Relaxed structures: VAsBr

Sheets with different numbers of (0001) layers were taken from layered VAsBr, stacked as in the bulk. Each sheet stands free in vacuum, and its atoms and in-plane lattice relaxed.

A sheet of VAsBr (P3m1), 1 layer, spin-polarized, unstable to distortion according to a learned potential, relaxed in PBE+D3(BJ) (VASP):
3
Lattice="3.4059 0 0 -1.703 2.9496 0 0 0 16.233" pbc="T T F"
As 0 1.966 6.539
V 0 0 8.016
Br 1.703 0.983 9.738

A sheet of VAsBr (P3m1), 2 layers, spin-polarized, relaxed in PBE+D3(BJ) (VASP):
6
Lattice="3.3061 0 0 -1.6531 2.8632 0 0 0 22.2764" pbc="T T F"
As 0 1.909 6.398
V 0 0 8.039
Br 1.653 0.954 9.693
As 0 1.909 12.57
V 0 0 14.165
Br 1.653 0.954 15.852

A sheet of VAsBr (P3m1), 3 layers, spin-polarized, relaxed in PBE+D3(BJ) (VASP):
9
Lattice="3.3126 0 0 -1.6563 2.8688 0 0 0 28.3198" pbc="T T F"
As 0 1.913 6.385
V 0 0 8.018
Br 1.656 0.956 9.673
As 0 1.913 12.528
V 0 0 14.115
Br 1.656 0.956 15.785
As 0 1.913 18.635
V 0 0 20.221
Br 1.656 0.956 21.909
